Relaxed structures from a DFT study of Ag on Cd's site in CdSe (P63mc)

They can include metastable forms and reference structures, such as a clean host or a free molecule. Learned potentials proposed many of the starting structures, and made any amorphous part.

A periodic cell (AgCd23Se24, charge -1), relaxed in r2SCAN+rVV10:
48
Lattice="8.6326 0 -7.0431 -4.3163 7.476 -7.0431 4.3163 7.476 7.0431" pbc="T T T"
Cd 4.324 4.995 -10.562
Cd 6.44 8.733 -10.557
Se 4.319 4.973 -7.914
Se 2.156 8.719 -7.912
Se 6.474 8.716 -7.903
Cd 6.505 6.207 -7.052
Cd -2.154 6.269 -7.067
Ag 8.638 2.498 -7.027
Cd 2.159 6.223 -7.048
Cd 4.313 9.965 -7.046
Se 4.32 2.485 -4.409
Se 8.642 2.494 -4.421
Se -2.153 6.235 -4.411
Se 2.16 6.226 -4.4
Se 6.489 6.221 -4.392
Se -0.007 9.961 -4.398
Se 4.318 9.966 -4.393
Se 8.64 9.972 -4.398
Se 6.477 13.716 -4.393
Cd 2.17 1.248 -3.478
Cd 6.513 1.278 -3.525
Cd 8.649 4.943 -3.508
Cd -0.006 4.994 -3.482
Cd 4.324 4.977 -3.521
Cd 2.152 8.723 -3.523
Cd 6.482 8.716 -3.524
Cd 10.791 8.715 -3.473
Cd 4.319 12.467 -3.525
Se 2.124 1.265 -0.864
Se -0.004 4.947 -0.869
Se 4.302 4.978 -0.872
Se 8.632 4.985 -0.857
Se 2.161 8.726 -0.875
Se 6.461 8.721 -0.876
Se 10.829 8.738 -0.86
Se -0.002 12.466 -0.876
Se 4.315 12.45 -0.877
Cd 4.282 2.462 -0.015
Cd 2.109 6.216 -0.019
Cd 6.462 6.224 -0.005
Cd 10.788 6.271 -0.01
Cd 8.663 9.928 -0.024
Cd -0.001 9.972 -0.003
Cd 4.311 9.967 0.027
Se 2.153 6.234 2.636
Se 6.47 6.233 2.644
Se 4.319 9.97 2.66
Cd 4.307 4.983 3.518

A periodic cell (AgCd23Se24, charge +1, atomic moments summing to 1.4 μB), relaxed in r2SCAN+rVV10:
48
Lattice="8.6326 0 -7.0431 -4.3163 7.476 -7.0431 4.3163 7.476 7.0431" pbc="T T T"
Cd 4.317 4.989 -10.562
Cd 6.446 8.72 -10.567
Se 4.323 4.982 -7.913
Se 2.148 8.734 -7.917
Se 6.469 8.732 -7.919
Cd -2.142 6.24 -7.054
Cd 4.362 2.482 -7.047
Ag 8.629 2.492 -7.029
Cd 2.161 6.229 -7.043
Cd 6.489 6.238 -7.044
Cd 4.317 9.98 -7.033
Se 4.316 2.484 -4.397
Se 8.638 2.508 -4.444
Se -2.153 6.225 -4.4
Se 2.143 6.222 -4.393
Se 6.473 6.227 -4.393
Se -0.012 9.959 -4.404
Se 4.312 9.966 -4.392
Se 8.635 9.966 -4.393
Se 6.478 13.72 -4.399
Cd 2.157 1.234 -3.485
Cd 6.493 1.265 -3.519
Cd -0.011 4.977 -3.479
Cd 4.311 4.984 -3.526
Cd 8.627 4.964 -3.507
Cd 2.148 8.716 -3.52
Cd 6.472 8.719 -3.522
Cd -0.007 12.452 -3.524
Cd 4.312 12.464 -3.526
Se 2.097 1.252 -0.855
Se 4.299 4.98 -0.878
Se 8.64 5.004 -0.865
Se 2.166 8.709 -0.876
Se 6.5 8.719 -0.875
Se 10.863 8.748 -0.877
Se 0.011 12.456 -0.88
Se 4.325 12.452 -0.883
Se -0.022 4.934 -0.844
Cd 4.281 2.481 -0.005
Cd 2.127 6.217 0.005
Cd 6.464 6.227 0.001
Cd 10.818 6.25 -0.002
Cd 0.009 9.967 0.002
Cd 4.332 9.964 0.001
Se 6.467 6.228 2.642
Se 4.327 9.968 2.641
Se 2.15 6.228 2.65
Cd 2.167 8.723 3.527

A periodic cell (AgCd23Se24, charge +3), relaxed in r2SCAN+rVV10:
48
Lattice="8.6326 0 -7.0431 -4.3163 7.476 -7.0431 4.3163 7.476 7.0431" pbc="T T T"
Cd 6.454 8.717 -10.585
Se 4.328 4.981 -7.915
Se 2.156 8.737 -7.922
Se 6.468 8.738 -7.936
Cd -2.135 6.239 -7.058
Cd 4.365 2.484 -7.04
Ag 8.629 2.501 -7.017
Cd 2.168 6.23 -7.044
Cd 6.485 6.245 -7.046
Cd 4.321 9.983 -7.024
Cd 6.503 13.712 -7.05
Se 8.621 2.515 -4.457
Se 4.303 2.485 -4.389
Se -2.153 6.218 -4.391
Se 2.134 6.219 -4.388
Se 6.463 6.232 -4.399
Se -0.011 9.957 -4.411
Se 4.309 9.963 -4.388
Se 8.633 9.958 -4.388
Se 6.473 13.716 -4.403
Cd 6.47 1.255 -3.522
Cd -0.008 4.96 -3.484
Cd 4.306 4.987 -3.527
Cd 8.618 4.982 -3.513
Cd 2.147 8.712 -3.521
Cd 6.467 8.72 -3.518
Cd -0.008 12.445 -3.525
Cd 4.306 12.46 -3.526
Cd 8.624 12.459 -3.523
Se 4.303 4.986 -0.879
Se 8.641 5 -0.872
Se 2.167 8.714 -0.876
Se 6.508 8.72 -0.873
Se 10.88 8.751 -0.856
Se 0.017 12.456 -0.875
Se 4.331 12.456 -0.88
Se 2.086 1.265 -0.846
Se -0.009 4.93 -0.823
Cd 4.292 2.491 -0.014
Cd 2.146 6.232 0.011
Cd 6.47 6.23 -0.001
Cd 0.012 9.968 0.001
Cd 4.338 9.966 -0.007
Se 6.465 6.221 2.643
Se 4.323 9.96 2.643
Se 2.151 6.228 2.658
Cd 2.167 8.722 3.526
Cd 6.465 8.697 3.55

A periodic cell (AgCd23Se24, atomic moments summing to 0.7 μB), relaxed in r2SCAN+rVV10:
48
Lattice="8.6326 0 -7.0431 -4.3163 7.476 -7.0431 4.3163 7.476 7.0431" pbc="T T T"
Cd 4.321 4.989 -10.564
Cd 6.436 8.722 -10.559
Se 4.314 4.979 -7.916
Se 2.135 8.728 -7.912
Se 6.463 8.721 -7.91
Cd 4.351 2.478 -7.052
Ag 8.625 2.487 -7.032
Cd 2.151 6.225 -7.047
Cd 6.487 6.223 -7.044
Cd 4.306 9.971 -7.041
Se 4.317 2.48 -4.402
Se 8.637 2.496 -4.437
Se -2.159 6.23 -4.414
Se 2.148 6.221 -4.4
Se 6.478 6.219 -4.392
Se -0.018 9.955 -4.403
Se 4.311 9.962 -4.395
Se 8.632 9.967 -4.399
Se 6.476 13.716 -4.394
Cd 2.159 1.235 -3.492
Cd 6.501 1.268 -3.517
Cd 8.634 4.947 -3.506
Cd -0.015 4.989 -3.49
Cd 4.314 4.979 -3.528
Cd 2.145 8.717 -3.526
Cd 6.475 8.714 -3.526
Cd 4.312 12.461 -3.53
Se 2.091 1.244 -0.87
Se -0.035 4.928 -0.867
Se 4.288 4.97 -0.878
Se 8.636 4.998 -0.86
Se 2.156 8.703 -0.88
Se 6.486 8.714 -0.878
Se 10.84 8.741 -0.888
Se 4.316 12.443 -0.886
Se 0 12.451 -0.889
Cd 4.262 2.467 -0.008
Cd 2.103 6.202 -0.011
Cd 6.454 6.218 -0.008
Cd 10.813 6.253 0.001
Cd -0.002 9.962 -0.003
Cd 4.317 9.956 0.006
Cd 2.163 13.716 -0.024
Se 2.143 6.225 2.637
Se 6.465 6.225 2.635
Se 4.324 9.969 2.642
Cd 4.304 4.976 3.505
Cd 2.165 8.719 3.523

A periodic cell (AgCd23Se24, charge +2, atomic moments summing to 0.7 μB), relaxed in r2SCAN+rVV10:
48
Lattice="8.6326 0 -7.0431 -4.3163 7.476 -7.0431 4.3163 7.476 7.0431" pbc="T T T"
Cd 4.317 4.989 -10.562
Cd 6.446 8.72 -10.567
Se 4.323 4.982 -7.913
Se 2.148 8.734 -7.917
Se 6.469 8.732 -7.919
Cd -2.142 6.24 -7.054
Cd 4.362 2.482 -7.047
Ag 8.629 2.492 -7.029
Cd 2.161 6.229 -7.043
Cd 6.489 6.238 -7.044
Cd 4.317 9.98 -7.033
Se 4.316 2.484 -4.397
Se 8.638 2.508 -4.444
Se -2.153 6.225 -4.4
Se 2.143 6.222 -4.393
Se 6.473 6.227 -4.393
Se -0.012 9.959 -4.404
Se 4.312 9.966 -4.392
Se 8.635 9.966 -4.393
Se 6.478 13.72 -4.399
Cd 2.157 1.234 -3.485
Cd 6.493 1.265 -3.519
Cd -0.011 4.977 -3.479
Cd 4.311 4.984 -3.526
Cd 8.627 4.964 -3.507
Cd 2.148 8.716 -3.52
Cd 6.472 8.719 -3.522
Cd -0.007 12.452 -3.524
Cd 4.312 12.464 -3.526
Se 2.097 1.252 -0.855
Se 4.299 4.98 -0.878
Se 8.64 5.004 -0.865
Se 2.166 8.709 -0.876
Se 6.5 8.719 -0.875
Se 10.863 8.748 -0.877
Se 0.011 12.456 -0.88
Se 4.325 12.452 -0.883
Se -0.022 4.934 -0.844
Cd 4.281 2.481 -0.005
Cd 2.127 6.217 0.005
Cd 6.464 6.227 0.001
Cd 10.818 6.25 -0.002
Cd 0.009 9.967 0.002
Cd 4.332 9.964 0.001
Se 6.467 6.228 2.642
Se 4.327 9.968 2.641
Se 2.15 6.228 2.65
Cd 2.167 8.723 3.527

A periodic cell (AgCd23Se24, charge +2, atomic moments summing to 2.1 μB), relaxed in r2SCAN+rVV10:
48
Lattice="8.6326 0 -7.0431 -4.3163 7.476 -7.0431 4.3163 7.476 7.0431" pbc="T T T"
Cd 6.47 8.724 -10.557
Se 4.313 4.981 -7.92
Se 2.158 8.733 -7.92
Se 6.487 8.702 -7.913
Cd 6.488 6.192 -7.053
Cd 4.326 2.492 -7.037
Ag 8.62 2.478 -7.004
Cd 2.167 6.24 -7.04
Cd -2.17 6.253 -7.034
Cd 4.324 9.965 -7.026
Se 4.31 2.488 -4.392
Se 8.624 2.476 -4.443
Se -2.158 6.231 -4.386
Se 2.154 6.228 -4.394
Se 6.482 6.219 -4.412
Se -0.004 9.968 -4.397
Se 4.315 9.964 -4.388
Se 8.638 9.964 -4.394
Se 6.473 13.71 -4.406
Cd 6.469 1.242 -3.52
Cd 2.148 1.253 -3.5
Cd 0.003 4.969 -3.524
Cd 4.316 4.985 -3.534
Cd 8.637 4.971 -3.517
Cd 2.151 8.719 -3.521
Cd 6.482 8.721 -3.525
Cd 10.79 8.719 -3.509
Cd -0.006 12.454 -3.515
Cd 4.317 12.468 -3.52
Cd 8.623 12.458 -3.524
Se 0.026 4.889 -0.872
Se 4.321 4.985 -0.888
Se 8.63 4.984 -0.875
Se 2.158 8.701 -0.878
Se 6.477 8.72 -0.882
Se 10.827 8.763 -0.859
Se 0.001 12.468 -0.87
Se 4.311 12.485 -0.875
Se 2.11 1.312 -0.85
Cd 4.325 2.508 0.007
Cd 2.168 6.216 0.01
Cd 6.464 6.231 0.015
Cd 10.798 6.257 -0.007
Cd 0.017 9.972 0.003
Cd 4.309 9.973 -0.013
Se 4.309 9.959 2.632
Se 2.156 6.227 2.652
Se 6.465 6.234 2.658

A periodic cell (AgCd47Se48, charge -1), relaxed in r2SCAN+rVV10:
96
Lattice="0 0 14.0861 12.9489 7.476 0 0 14.9521 0" pbc="T T T"
Ag 0.004 2.496 0.022
Cd 6.464 6.22 -0.001
Cd 4.315 9.967 0.003
Cd 6.483 13.7 -0.001
Cd 8.632 17.444 0.006
Cd 12.946 17.451 0
Se 0.008 2.496 2.643
Se 2.155 6.233 2.644
Se 10.788 6.24 2.649
Se 8.635 9.961 2.641
Se 2.164 13.71 2.642
Se 10.804 13.704 2.65
Se 4.315 17.435 2.647
Se 6.473 6.226 2.65
Se -0.001 9.974 2.652
Se 4.319 9.968 2.653
Se 6.482 13.704 2.651
Se 8.635 17.444 2.655
Cd 2.122 1.262 3.528
Cd 0.01 4.942 3.533
Cd 4.307 4.975 3.51
Cd 8.642 4.99 3.516
Cd 2.157 8.715 3.515
Cd 6.484 8.723 3.514
Cd 10.83 8.752 3.521
Cd 0 12.475 3.511
Cd 4.311 12.466 3.513
Cd 8.647 12.452 3.51
Cd 6.468 16.201 3.515
Cd 10.793 16.187 3.515
Se 0.002 4.99 6.188
Se 4.318 4.985 6.164
Se 8.634 4.984 6.167
Se 2.159 8.723 6.166
Se 6.475 8.722 6.166
Se 10.788 8.721 6.178
Se 0.001 12.46 6.165
Se 4.317 12.46 6.165
Se 8.632 12.459 6.163
Se 2.164 16.195 6.184
Se 6.477 16.198 6.167
Se 10.79 16.199 6.167
Cd 6.475 6.229 7.046
Cd 10.793 6.234 7.05
Cd 0 9.97 7.046
Cd 4.318 9.969 7.044
Cd 6.477 13.705 7.045
Cd 8.633 17.445 7.047
Cd 0.001 2.491 7.067
Cd 4.317 2.492 7.052
Cd 2.161 6.231 7.055
Cd 8.636 9.967 7.052
Cd 2.159 13.706 7.054
Cd 10.79 13.706 7.051
Se 0.001 2.493 9.699
Se 4.322 2.494 9.691
Se 2.159 6.232 9.693
Se 6.471 6.226 9.693
Se -0.001 9.974 9.693
Se 4.317 9.968 9.691
Se 8.634 9.966 9.691
Se 2.16 13.706 9.692
Se 6.479 13.704 9.692
Se 10.786 13.709 9.69
Se 8.634 17.445 9.694
Se 10.791 21.18 9.688
Cd 2.16 1.25 10.613
Cd 4.31 4.982 10.588
Cd 8.635 4.987 10.58
Cd 2.156 8.721 10.577
Cd 6.478 8.721 10.575
Cd 10.795 8.72 10.616
Cd 0 12.468 10.585
Cd 4.315 12.463 10.576
Cd 8.637 12.454 10.586
Cd 12.944 12.462 10.612
Cd 6.474 16.197 10.58
Cd 10.791 16.197 10.581
Se 2.136 1.255 13.22
Se 4.308 4.979 13.23
Se 2.16 8.731 13.22
Se 6.462 8.716 13.218
Se 10.816 8.733 13.222
Se 12.942 12.437 13.22
Se 4.322 12.451 13.219
Se 8.634 12.452 13.229
Se 6.483 16.196 13.222
Se 10.784 16.203 13.223
Se 8.628 19.928 13.223
Se 12.946 19.938 13.228
Cd 2.109 6.215 14.068
Cd 10.783 6.274 14.075
Cd 8.665 9.93 14.064
Cd 2.166 13.748 14.064
Cd 10.827 13.688 14.076
Cd 4.281 17.411 14.072

A periodic cell (AgCd23Se24, charge +1, net moment 2 μB), relaxed in HSE06:
48
Lattice="8.6326 0 -7.0431 -4.3163 7.476 -7.0431 4.3163 7.476 7.0431" pbc="T T T"
Cd 4.314 4.987 -10.566
Se 4.316 4.983 -7.917
Se 2.152 8.732 -7.916
Se 6.46 8.74 -7.933
Cd 4.341 2.493 -7.037
Ag 8.637 2.489 -7.03
Cd 2.156 6.224 -7.042
Cd 6.465 6.247 -7.038
Cd 4.312 9.982 -7.019
Cd 6.501 13.701 -7.041
Se 4.312 2.492 -4.391
Se 8.621 2.523 -4.424
Se -2.15 6.224 -4.389
Se 2.143 6.225 -4.388
Se 6.469 6.237 -4.395
Se -0.001 9.962 -4.404
Se 4.316 9.97 -4.385
Se 8.638 9.964 -4.389
Se 6.478 13.719 -4.4
Cd 6.47 1.255 -3.518
Cd -0.002 4.965 -3.493
Cd 4.313 4.989 -3.528
Cd 8.625 4.998 -3.507
Cd -2.165 8.722 -3.539
Cd 2.157 8.719 -3.52
Cd 6.475 8.725 -3.52
Cd 0.002 12.452 -3.526
Cd 4.314 12.467 -3.527
Se 2.11 1.232 -0.867
Se 4.299 4.976 -0.88
Se 8.633 4.999 -0.867
Se 2.163 8.709 -0.875
Se 6.503 8.712 -0.876
Se 10.838 8.733 -0.872
Se 0.01 12.45 -0.877
Se 4.328 12.447 -0.884
Se -0.025 4.957 -0.829
Cd 4.285 2.484 -0.005
Cd 2.146 6.225 0.011
Cd 6.457 6.225 0.003
Cd 0.01 9.965 0.002
Cd 4.335 9.958 -0.006
Cd 2.179 13.694 -0.01
Se 6.471 6.224 2.641
Se 4.332 9.966 2.638
Se 2.157 6.231 2.656
Cd 2.177 8.727 3.508
Cd 6.477 8.703 3.535

A periodic cell (AgCd23Se24, charge -1), relaxed in HSE06:
48
Lattice="8.6326 0 -7.0431 -4.3163 7.476 -7.0431 4.3163 7.476 7.0431" pbc="T T T"
Cd 4.327 4.997 -10.563
Cd 6.445 8.735 -10.555
Se 4.316 4.974 -7.914
Se 2.155 8.714 -7.906
Se 6.471 8.716 -7.901
Cd 6.504 6.206 -7.052
Cd -2.156 6.264 -7.066
Ag 8.634 2.493 -7.024
Cd 2.157 6.219 -7.049
Cd 4.311 9.962 -7.047
Se 4.324 2.49 -4.407
Se 8.641 2.496 -4.383
Se -2.151 6.238 -4.408
Se 2.167 6.23 -4.401
Se 6.488 6.228 -4.391
Se -0.001 9.966 -4.395
Se 4.321 9.97 -4.393
Se 8.639 9.975 -4.397
Se 6.478 13.716 -4.392
Cd 2.175 1.251 -3.485
Cd 6.511 1.276 -3.52
Cd 8.649 4.949 -3.509
Cd -0.002 4.996 -3.487
Cd 4.328 4.977 -3.522
Cd 2.157 8.723 -3.524
Cd 6.485 8.718 -3.525
Cd 10.794 8.716 -3.48
Cd 4.323 12.469 -3.525
Se 2.148 1.247 -0.877
Se -0.007 4.975 -0.879
Se 4.303 4.976 -0.872
Se 8.626 4.982 -0.856
Se 2.159 8.726 -0.876
Se 6.458 8.718 -0.877
Se 10.795 8.722 -0.872
Se 4.313 12.447 -0.878
Se -0.006 12.46 -0.874
Cd 4.282 2.46 -0.015
Cd 2.112 6.215 -0.02
Cd 6.459 6.223 -0.005
Cd 10.783 6.267 -0.01
Cd 8.655 9.93 -0.021
Cd -0.003 9.969 -0.002
Cd 4.311 9.964 0.024
Se 2.156 6.237 2.637
Se 6.474 6.233 2.643
Se 4.322 9.972 2.655
Cd 4.31 4.985 3.518

A periodic cell (AgCd23Se24, net moment 1 μB), relaxed in HSE06:
48
Lattice="8.6326 0 -7.0431 -4.3163 7.476 -7.0431 4.3163 7.476 7.0431" pbc="T T T"
Cd 4.33 4.99 -10.565
Cd 6.44 8.726 -10.552
Cd 2.188 8.738 -10.533
Se 4.314 4.99 -7.916
Se 2.125 8.74 -7.889
Se 6.461 8.737 -7.902
Cd 4.367 2.504 -7.036
Ag 8.642 2.498 -7.023
Cd 2.151 6.231 -7.044
Cd 6.479 6.242 -7.041
Cd 4.306 9.99 -7.037
Cd 6.515 13.717 -7.029
Se 4.334 2.486 -4.394
Se 8.629 2.5 -4.397
Se -2.155 6.237 -4.405
Se 2.161 6.23 -4.398
Se 6.478 6.232 -4.389
Se -0.017 9.957 -4.396
Se 4.322 9.969 -4.389
Se 8.651 9.969 -4.391
Se 6.485 13.721 -4.388
Cd 2.17 1.237 -3.518
Cd -0.003 5.001 -3.502
Cd 4.32 4.984 -3.525
Cd 8.629 4.96 -3.513
Cd 2.153 8.723 -3.526
Cd 6.488 8.722 -3.527
Cd 4.322 12.466 -3.53
Se 2.09 1.213 -0.892
Se -0.048 4.956 -0.879
Se 4.29 4.972 -0.874
Se 8.646 5.017 -0.861
Se 2.17 8.7 -0.877
Se 6.522 8.712 -0.878
Se 10.858 8.737 -0.9
Se 0.004 12.44 -0.884
Se 4.321 12.446 -0.887
Cd 4.242 2.473 0.001
Cd 2.107 6.199 -0.006
Cd 6.457 6.216 -0.003
Cd 0.011 9.952 0.003
Cd 4.344 9.951 -0.018
Cd 2.165 13.694 -0.01
Se 2.149 6.231 2.646
Se 6.47 6.222 2.638
Se 4.345 9.984 2.623
Cd 4.309 4.977 3.509
Cd 2.201 8.733 3.488

A periodic cell (AgCd23Se24, charge +3), relaxed in HSE06:
48
Lattice="8.6326 0 -7.0431 -4.3163 7.476 -7.0431 4.3163 7.476 7.0431" pbc="T T T"
Se 4.326 4.98 -7.915
Se 2.153 8.734 -7.919
Se 6.464 8.743 -7.937
Cd -2.132 6.223 -7.055
Cd 4.357 2.49 -7.036
Ag 8.627 2.498 -7.018
Cd 2.166 6.225 -7.043
Cd 6.473 6.253 -7.044
Cd 4.319 9.984 -7.019
Cd 6.505 13.699 -7.047
Se 4.304 2.49 -4.386
Se 8.616 2.526 -4.439
Se -2.152 6.22 -4.386
Se 2.136 6.221 -4.385
Se 6.463 6.239 -4.4
Se -0.008 9.958 -4.41
Se 4.312 9.967 -4.387
Se 8.635 9.96 -4.387
Se 6.474 13.717 -4.403
Cd 6.461 1.248 -3.52
Cd -0.005 4.956 -3.491
Cd 4.308 4.99 -3.529
Cd 8.616 4.999 -3.513
Cd -2.171 8.717 -3.544
Cd 2.152 8.713 -3.522
Cd 6.47 8.724 -3.517
Cd -0.002 12.443 -3.524
Cd 4.308 12.461 -3.527
Cd 8.622 12.459 -3.524
Se 2.093 1.249 -0.855
Se 4.301 4.983 -0.88
Se 8.636 5 -0.873
Se 2.168 8.712 -0.877
Se 6.511 8.714 -0.874
Se 10.864 8.739 -0.863
Se 0.016 12.451 -0.874
Se 4.331 12.453 -0.882
Se -0.015 4.947 -0.821
Cd 4.292 2.494 -0.012
Cd 2.154 6.236 0.015
Cd 6.467 6.229 0.002
Cd 0.014 9.965 0.002
Cd 4.342 9.963 -0.011
Se 6.467 6.22 2.643
Se 4.326 9.96 2.641
Se 2.156 6.229 2.661
Cd 2.17 8.724 3.514
Cd 6.468 8.694 3.537

A periodic cell (AgCd23Se24, charge +2, net moment 1 μB), relaxed in HSE06:
48
Lattice="8.6326 0 -7.0431 -4.3163 7.476 -7.0431 4.3163 7.476 7.0431" pbc="T T T"
Cd 4.311 4.985 -10.564
Se 4.317 4.982 -7.917
Se 2.15 8.733 -7.918
Se 6.461 8.74 -7.932
Cd 4.347 2.493 -7.037
Ag 8.631 2.486 -7.033
Cd 2.158 6.225 -7.04
Cd 6.467 6.25 -7.037
Cd 4.315 9.984 -7.019
Cd 6.504 13.707 -7.041
Se 4.313 2.491 -4.392
Se 8.626 2.524 -4.433
Se -2.151 6.224 -4.39
Se 2.142 6.224 -4.388
Se 6.47 6.236 -4.396
Se -0.002 9.963 -4.405
Se 4.316 9.97 -4.387
Se 8.637 9.964 -4.39
Se 6.478 13.72 -4.402
Cd 6.471 1.253 -3.516
Cd -0.004 4.964 -3.49
Cd 4.312 4.987 -3.528
Cd 8.624 4.994 -3.506
Cd -2.167 8.719 -3.535
Cd 2.155 8.717 -3.519
Cd 6.473 8.723 -3.519
Cd 0 12.451 -3.524
Cd 4.312 12.465 -3.526
Se 2.105 1.236 -0.863
Se 4.298 4.976 -0.883
Se 8.635 5.002 -0.868
Se 2.163 8.707 -0.877
Se 6.504 8.712 -0.879
Se 10.846 8.739 -0.876
Se 4.326 12.448 -0.886
Se 0.01 12.452 -0.879
Se -0.027 4.949 -0.828
Cd 4.288 2.488 -0.002
Cd 2.147 6.226 0.013
Cd 6.46 6.226 0.004
Cd 0.012 9.967 0.004
Cd 4.337 9.96 -0.006
Cd 2.18 13.696 -0.008
Se 6.47 6.225 2.639
Se 4.331 9.965 2.637
Se 2.156 6.23 2.655
Cd 2.173 8.726 3.51
Cd 6.474 8.702 3.539

A periodic cell (AgCd23Se24, charge +3), relaxed in DD-RSH-CAM:
48
Lattice="8.6326 0 -7.0431 -4.3163 7.476 -7.0431 4.3163 7.476 7.0431" pbc="T T T"
Se 4.325 4.982 -7.915
Se 2.154 8.734 -7.918
Se 6.464 8.745 -7.937
Cd -2.13 6.222 -7.056
Cd 4.356 2.492 -7.035
Ag 8.627 2.499 -7.017
Cd 2.166 6.225 -7.043
Cd 6.472 6.255 -7.044
Cd 4.319 9.985 -7.019
Cd 6.506 13.697 -7.046
Se 4.303 2.491 -4.385
Se 8.615 2.526 -4.429
Se -2.154 6.219 -4.386
Se 2.136 6.221 -4.385
Se 6.461 6.239 -4.4
Se -0.007 9.958 -4.409
Se 4.312 9.966 -4.386
Se 8.634 9.96 -4.387
Se 6.472 13.716 -4.402
Cd 6.458 1.246 -3.52
Cd -0.006 4.954 -3.494
Cd 4.307 4.99 -3.529
Cd 8.615 5.002 -3.512
Cd -2.17 8.716 -3.545
Cd 2.152 8.713 -3.522
Cd 6.469 8.724 -3.517
Cd -0.002 12.442 -3.524
Cd 4.307 12.46 -3.527
Cd 8.621 12.458 -3.525
Se 2.098 1.246 -0.856
Se 4.302 4.984 -0.88
Se 8.636 5.001 -0.872
Se 2.169 8.713 -0.877
Se 6.512 8.714 -0.874
Se 10.858 8.735 -0.866
Se 0.017 12.451 -0.874
Se 4.333 12.453 -0.882
Se -0.014 4.955 -0.824
Cd 4.294 2.495 -0.012
Cd 2.156 6.237 0.016
Cd 6.468 6.23 0.003
Cd 0.015 9.965 0.002
Cd 4.343 9.963 -0.012
Se 6.467 6.219 2.642
Se 4.326 9.96 2.639
Se 2.156 6.228 2.662
Cd 2.169 8.724 3.511
Cd 6.467 8.692 3.536

A periodic cell (AgCd23Se24, charge +2, net moment 1 μB), relaxed in DD-RSH-CAM:
48
Lattice="8.6326 0 -7.0431 -4.3163 7.476 -7.0431 4.3163 7.476 7.0431" pbc="T T T"
Se 4.314 4.985 -7.918
Se 2.153 8.733 -7.917
Se 6.46 8.743 -7.936
Cd 4.34 2.5 -7.032
Cd 2.157 6.227 -7.04
Cd 6.461 6.253 -7.036
Cd 4.314 9.986 -7.017
Cd 6.508 13.701 -7.037
Se 4.31 2.491 -4.39
Se 8.619 2.523 -4.422
Se -2.151 6.223 -4.39
Se 2.141 6.226 -4.388
Se 6.468 6.237 -4.397
Se 0.001 9.962 -4.405
Se 4.316 9.97 -4.386
Se 8.637 9.963 -4.39
Se 6.477 13.717 -4.4
Cd 6.463 1.25 -3.515
Cd -0.005 4.96 -3.495
Cd 4.309 4.987 -3.526
Cd 8.622 5 -3.504
Cd -2.163 8.719 -3.539
Cd 2.155 8.717 -3.518
Cd 6.471 8.722 -3.518
Cd 0 12.45 -3.524
Cd 4.31 12.464 -3.526
Cd 8.626 12.46 -3.521
Se 2.111 1.228 -0.867
Se 4.3 4.976 -0.883
Se 8.637 5.003 -0.868
Se 2.163 8.706 -0.876
Se 6.507 8.712 -0.879
Se 10.839 8.739 -0.877
Se 0.013 12.449 -0.879
Se 4.328 12.446 -0.886
Se -0.031 4.958 -0.828
Ag 0.007 2.487 0.01
Cd 4.289 2.487 -0.003
Cd 2.153 6.226 0.016
Cd 6.46 6.227 0.004
Cd 0.014 9.966 0.003
Cd 4.338 9.958 -0.007
Cd 2.184 13.692 -0.008
Se 6.471 6.223 2.639
Se 4.334 9.966 2.633
Se 2.157 6.232 2.658
Cd 2.177 8.729 3.501
Cd 6.473 8.7 3.536

A periodic cell (AgCd23Se24, charge +1, net moment 2 μB), relaxed in DD-RSH-CAM:
48
Lattice="8.6326 0 -7.0431 -4.3163 7.476 -7.0431 4.3163 7.476 7.0431" pbc="T T T"
Cd 4.312 4.986 -10.566
Se 4.315 4.985 -7.917
Se 2.154 8.732 -7.915
Se 6.46 8.742 -7.935
Cd 4.336 2.499 -7.033
Cd 2.155 6.224 -7.042
Cd 6.46 6.251 -7.037
Cd 4.312 9.983 -7.017
Cd 6.504 13.696 -7.038
Se 4.311 2.493 -4.389
Se 8.618 2.524 -4.414
Se -2.15 6.222 -4.388
Se 2.142 6.226 -4.387
Se 6.468 6.238 -4.395
Se 0.001 9.962 -4.404
Se 4.316 9.97 -4.384
Se 8.637 9.963 -4.389
Se 6.477 13.717 -4.398
Cd 6.463 1.251 -3.517
Cd -0.002 4.963 -3.498
Cd 4.312 4.99 -3.529
Cd 8.624 5.004 -3.506
Cd -2.16 8.72 -3.541
Cd 2.158 8.719 -3.52
Cd 6.474 8.725 -3.52
Cd 0.004 12.452 -3.527
Cd 4.313 12.466 -3.527
Se 2.114 1.226 -0.87
Se 4.3 4.975 -0.881
Se 8.634 5.001 -0.866
Se 2.163 8.708 -0.875
Se 6.505 8.711 -0.877
Se 10.831 8.73 -0.875
Se 0.012 12.449 -0.877
Se 4.329 12.445 -0.884
Se -0.027 4.964 -0.829
Ag 0.007 2.489 0.012
Cd 4.286 2.485 -0.005
Cd 2.151 6.226 0.013
Cd 6.457 6.225 0.004
Cd 0.011 9.965 0.002
Cd 4.336 9.958 -0.008
Cd 2.181 13.69 -0.01
Se 6.471 6.222 2.641
Se 4.334 9.965 2.635
Se 2.158 6.231 2.658
Cd 2.179 8.729 3.5
Cd 6.477 8.701 3.531
